Crystal record: SiZr2TiO8 (I-4)

This crystal was modelled from HfZr2TiO8 (I-4; itself made from ZrO2 by substitution) by replacing Hf by Si.

Structure relaxed by PBEsol in the program VASP. Also run on that structure: r2SCAN (VASP). Relaxed separately: the machine-learned potential SevenNet-0.

Computing times, on virtual CPUs of a shared server
Method | k-points | One run
PBEsol (VASP) | 9×9×9 | 2.3 min on 12 CPUs
r2SCAN (VASP) | 9×9×9 | 10 min on 8 CPUs
SevenNet-0 | n/a | under 1 s on 1 CPU
One run is the wall time to compute the 12-atom cell from scratch, at fixed geometry with those k-points, plus any analysis of its bands, orbitals and charges, which differs between methods.

The crystal is tetragonal (I-4). Its primitive cell in extended XYZ format, in Å:
12
Lattice="-2.4269 -2.4269 5.211 2.4269 2.4269 5.211 -2.4269 2.4269 -5.211" pbc="T T T"
O -1.274 -0.849 6.966
O -0.84 3.462 -0.874
O -1.578 1.153 -1.755
O -1.035 1.587 6.085
O -1.153 3.276 1.755
O -1.587 -1.035 4.337
O -0.849 1.274 3.456
O -1.392 0.84 0.874
Ti 0 0 0
Zr -2.427 0 2.605
Zr 0 0 5.211
Si 0 2.427 2.605

Zr has 8 O at 2.09 to 2.33 Å; Ti has 4 O at 1.85 Å; Si has 4 O at 1.67 Å.

At 0 K, SevenNet-0 finds no imaginary vibration at the zone centre.

Property | Method and value
Band gap (eV) | PBEsol gives 3.11, r2SCAN gives 3.53
Formation energy (eV/atom) | PBEsol gives −3.287, SevenNet-0 gives −3.135
Volume per atom (Å³) | PBEsol gives 10.23, SevenNet-0 gives 10.60
Bulk modulus (GPa) | SevenNet-0 gives 197
Harmonic-mean electron mass (m_e) | PBEsol gives 2.232

In PBEsol the gap is indirect; the valence edge is mainly O p; the conduction edge is mainly Ti d.